Relaxed structures: Be2Zn3S3Se2

One point defect at a time was put into Be2Zn3S3Se2: Zn vacancy (next to 3 S and 1 Se); Se vacancy (next to 4 Zn). The perfect cell has 70 atoms. Its lattice was held, and the atoms relaxed.

Be2Zn3S3Se2 (R3m), relaxed in r2SCAN+rVV10:
{"group": "R3m", "cell": {"a": 3.733, "c": 45.986}, "sites": [["Be", "3a", 0, 0, 0.0014], ["Be", "3a", 0, 0, 0.3989], ["S", "3a", 0, 0, 0.1473], ["S", "3a", 0, 0, 0.7455], ["S", "3a", 0, 0, 0.956], ["Se", "3a", 0, 0, 0.3505], ["Se", "3a", 0, 0, 0.5523], ["Zn", "3a", 0, 0, 0.1973], ["Zn", "3a", 0, 0, 0.6049], ["Zn", "3a", 0, 0, 0.796]]}

A neutral Zn vacancy (next to 3 S and 1 Se) in Be2Zn3S3Se2 (R3m), 70-atom cell, spin-polarized, relaxed in r2SCAN:
{"group": "R3", "cell": {"a": 9.913, "c": 46.117}, "sites": [["Be", "3a", 0, 0, 0.5724], ["Be", "3a", 0, 0, 0.9699], ["Be", "9b", 0.0474, 0.8105, 0.2382], ["Be", "9b", 0.0474, 0.8096, 0.6366], ["Be", "9b", 0.1424, 0.4278, 0.5725], ["Be", "9b", 0.1427, 0.4283, 0.9699], ["S", "3a", 0, 0, 0.3168], ["S", "3a", 0, 0, 0.527], ["S", "3a", 0, 0, 0.7188], ["S", "9b", 0.0447, 0.819, 0.1939], ["S", "9b", 0.0474, 0.8093, 0.9834], ["S", "9b", 0.0476, 0.8095, 0.3855], ["S", "9b", 0.1429, 0.4287, 0.3168], ["S", "9b", 0.143, 0.4289, 0.7186], ["S", "9b", 0.1438, 0.4279, 0.5272], ["Se", "3a", 0, 0, 0.1278], ["Se", "3a", 0, 0, 0.9217], ["Se", "9b", 0.0473, 0.8096, 0.5883], ["Se", "9b", 0.0513, 0.8109, 0.7906], ["Se", "9b", 0.1419, 0.426, 0.1239], ["Se", "9b", 0.1426, 0.4283, 0.9218], ["Zn", "3a", 0, 0, 0.3672], ["Zn", "3a", 0, 0, 0.7686], ["Zn", "9b", 0.0474, 0.8095, 0.0337], ["Zn", "9b", 0.049, 0.8096, 0.4355], ["Zn", "9b", 0.0509, 0.804, 0.8445], ["Zn", "9b", 0.1427, 0.4284, 0.3672], ["Zn", "9b", 0.1442, 0.4209, 0.1779], ["Zn", "9b", 0.1522, 0.4413, 0.7685]]}

A neutral Zn vacancy (next to 3 S and 1 Se) in Be2Zn3S3Se2 (R3m), 70-atom cell, spin-polarized, relaxed in PBEsol:
{"group": "R3", "cell": {"a": 9.849, "c": 45.847}, "sites": [["Be", "3a", 0, 0, 0.2867], ["Be", "3a", 0, 0, 0.6843], ["Be", "9b", 0.0472, 0.8095, 0.3509], ["Be", "9b", 0.0473, 0.8106, 0.9524], ["Be", "9b", 0.1424, 0.4277, 0.2869], ["Be", "9b", 0.1426, 0.4283, 0.6843], ["S", "3a", 0, 0, 0.0308], ["S", "3a", 0, 0, 0.2413], ["S", "3a", 0, 0, 0.4329], ["S", "9b", 0.0436, 0.8225, 0.908], ["S", "9b", 0.0474, 0.8093, 0.6974], ["S", "9b", 0.0478, 0.8095, 0.0997], ["S", "9b", 0.1428, 0.4288, 0.0309], ["S", "9b", 0.1433, 0.4293, 0.4329], ["S", "9b", 0.1438, 0.4276, 0.2415], ["Se", "3a", 0, 0, 0.6359], ["Se", "3a", 0, 0, 0.8432], ["Se", "9b", 0.0468, 0.8091, 0.3025], ["Se", "9b", 0.052, 0.8112, 0.505], ["Se", "9b", 0.1418, 0.4255, 0.8383], ["Se", "9b", 0.1427, 0.4284, 0.636], ["Zn", "3a", 0, 0, 0.0813], ["Zn", "3a", 0, 0, 0.4828], ["Zn", "9b", 0.0474, 0.8093, 0.7479], ["Zn", "9b", 0.0492, 0.8095, 0.1497], ["Zn", "9b", 0.0511, 0.8033, 0.559], ["Zn", "9b", 0.1425, 0.4284, 0.0814], ["Zn", "9b", 0.1448, 0.4202, 0.8924], ["Zn", "9b", 0.1535, 0.4431, 0.4828]]}

A neutral Zn vacancy (next to 3 S and 1 Se) in Be2Zn3S3Se2 (R3m), 70-atom cell, spin-polarized, relaxed in r2SCAN+rVV10:
{"group": "R3", "cell": {"a": 9.875, "c": 45.986}, "sites": [["Be", "3a", 0, 0, 0.03], ["Be", "3a", 0, 0, 0.4277], ["Be", "9b", 0.0477, 0.2384, 0.6967], ["Be", "9b", 0.0481, 0.2389, 0.0942], ["Be", "9b", 0.1428, 0.7139, 0.0301], ["Be", "9b", 0.1442, 0.714, 0.4286], ["S", "3a", 0, 0, 0.2812], ["S", "3a", 0, 0, 0.4731], ["S", "3a", 0, 0, 0.6833], ["S", "9b", 0.0473, 0.2379, 0.3499], ["S", "9b", 0.0473, 0.2375, 0.9479], ["S", "9b", 0.0497, 0.2389, 0.1396], ["S", "9b", 0.1426, 0.714, 0.6833], ["S", "9b", 0.1428, 0.7144, 0.2812], ["S", "9b", 0.1541, 0.7109, 0.473], ["Se", "3a", 0, 0, 0.0784], ["Se", "3a", 0, 0, 0.8714], ["Se", "9b", 0.0477, 0.2384, 0.7449], ["Se", "9b", 0.0495, 0.2408, 0.5427], ["Se", "9b", 0.1426, 0.7136, 0.0784], ["Se", "9b", 0.1444, 0.7182, 0.876], ["Zn", "3a", 0, 0, 0.2314], ["Zn", "3a", 0, 0, 0.6328], ["Zn", "9b", 0.044, 0.2242, 0.898], ["Zn", "9b", 0.0474, 0.2383, 0.2994], ["Zn", "9b", 0.0572, 0.2462, 0.4888], ["Zn", "9b", 0.1372, 0.718, 0.8222], ["Zn", "9b", 0.1428, 0.7141, 0.6329], ["Zn", "9b", 0.143, 0.7159, 0.2312]]}

A neutral Se vacancy (next to 4 Zn) in Be2Zn3S3Se2 (R3m), 70-atom cell, relaxed in r2SCAN:
{"group": "R3", "cell": {"a": 9.913, "c": 46.117}, "sites": [["Be", "3a", 0, 0, 0.572], ["Be", "3a", 0, 0, 0.9702], ["Be", "9b", 0.0478, 0.8101, 0.6372], ["Be", "9b", 0.048, 0.8075, 0.2397], ["Be", "9b", 0.1427, 0.4283, 0.9705], ["Be", "9b", 0.1435, 0.4286, 0.5722], ["S", "3a", 0, 0, 0.317], ["S", "3a", 0, 0, 0.5263], ["S", "3a", 0, 0, 0.7189], ["S", "9b", 0.0475, 0.8091, 0.9834], ["S", "9b", 0.0484, 0.8052, 0.1939], ["S", "9b", 0.0487, 0.8097, 0.3857], ["S", "9b", 0.142, 0.4286, 0.3173], ["S", "9b", 0.1439, 0.428, 0.5267], ["S", "9b", 0.1454, 0.4323, 0.7197], ["Se", "3a", 0, 0, 0.9215], ["Se", "9b", 0.0482, 0.8108, 0.5885], ["Se", "9b", 0.0672, 0.8133, 0.7889], ["Se", "9b", 0.1406, 0.4099, 0.1222], ["Se", "9b", 0.1425, 0.4283, 0.9217], ["Zn", "3a", 0, 0, 0.1865], ["Zn", "3a", 0, 0, 0.368], ["Zn", "3a", 0, 0, 0.7691], ["Zn", "9b", 0.0468, 0.8102, 0.0342], ["Zn", "9b", 0.049, 0.8129, 0.8413], ["Zn", "9b", 0.0625, 0.8163, 0.4361], ["Zn", "9b", 0.1394, 0.4278, 0.3684], ["Zn", "9b", 0.1417, 0.4299, 0.1745], ["Zn", "9b", 0.1693, 0.0316, 0.1036]]}

A neutral Se vacancy (next to 4 Zn) in Be2Zn3S3Se2 (R3m), 70-atom cell, relaxed in PBEsol:
{"group": "R3", "cell": {"a": 9.849, "c": 45.847}, "sites": [["Be", "3a", 0, 0, 0.2864], ["Be", "3a", 0, 0, 0.6846], ["Be", "9b", 0.0476, 0.81, 0.3516], ["Be", "9b", 0.048, 0.8076, 0.9541], ["Be", "9b", 0.1428, 0.4283, 0.6849], ["Be", "9b", 0.1434, 0.4286, 0.2866], ["S", "3a", 0, 0, 0.0312], ["S", "3a", 0, 0, 0.2407], ["S", "3a", 0, 0, 0.433], ["S", "9b", 0.0475, 0.8091, 0.6976], ["S", "9b", 0.0485, 0.8095, 0.0999], ["S", "9b", 0.0486, 0.8045, 0.9083], ["S", "9b", 0.1419, 0.4285, 0.0314], ["S", "9b", 0.144, 0.428, 0.2411], ["S", "9b", 0.1453, 0.4323, 0.434], ["Se", "3a", 0, 0, 0.6358], ["Se", "9b", 0.0482, 0.8109, 0.3028], ["Se", "9b", 0.0687, 0.8141, 0.5031], ["Se", "9b", 0.1405, 0.409, 0.8364], ["Se", "9b", 0.1425, 0.4283, 0.636], ["Zn", "3a", 0, 0, 0.0822], ["Zn", "3a", 0, 0, 0.4832], ["Zn", "3a", 0, 0, 0.901], ["Zn", "9b", 0.0467, 0.8103, 0.7484], ["Zn", "9b", 0.049, 0.813, 0.5556], ["Zn", "9b", 0.0635, 0.8165, 0.1504], ["Zn", "9b", 0.1393, 0.4276, 0.0825], ["Zn", "9b", 0.1416, 0.4299, 0.8888], ["Zn", "9b", 0.168, 0.0312, 0.8178]]}

A neutral Se vacancy (next to 4 Zn) in Be2Zn3S3Se2 (R3m), 70-atom cell, relaxed in r2SCAN+rVV10:
{"group": "R3", "cell": {"a": 9.875, "c": 45.986}, "sites": [["Be", "3a", 0, 0, 0.0297], ["Be", "3a", 0, 0, 0.428], ["Be", "9b", 0.0478, 0.2384, 0.6962], ["Be", "9b", 0.0482, 0.2381, 0.0944], ["Be", "9b", 0.141, 0.7146, 0.427], ["Be", "9b", 0.1433, 0.7143, 0.0294], ["S", "3a", 0, 0, 0.2811], ["S", "3a", 0, 0, 0.4737], ["S", "3a", 0, 0, 0.683], ["S", "9b", 0.0464, 0.2343, 0.9467], ["S", "9b", 0.0466, 0.2381, 0.3494], ["S", "9b", 0.0492, 0.2387, 0.14], ["S", "9b", 0.1385, 0.7151, 0.4729], ["S", "9b", 0.1425, 0.7142, 0.6832], ["S", "9b", 0.1429, 0.7153, 0.281], ["Se", "3a", 0, 0, 0.0785], ["Se", "9b", 0.0475, 0.2383, 0.745], ["Se", "9b", 0.0644, 0.2568, 0.5445], ["Se", "9b", 0.144, 0.7147, 0.0782], ["Se", "9b", 0.1471, 0.7344, 0.8778], ["Zn", "3a", 0, 0, 0.231], ["Zn", "3a", 0, 0, 0.632], ["Zn", "3a", 0, 0, 0.8143], ["Zn", "9b", 0.0313, 0.1686, 0.8961], ["Zn", "9b", 0.0446, 0.239, 0.2983], ["Zn", "9b", 0.045, 0.2366, 0.4922], ["Zn", "9b", 0.1437, 0.7134, 0.6324], ["Zn", "9b", 0.1462, 0.7154, 0.8255], ["Zn", "9b", 0.1499, 0.7299, 0.2306]]}
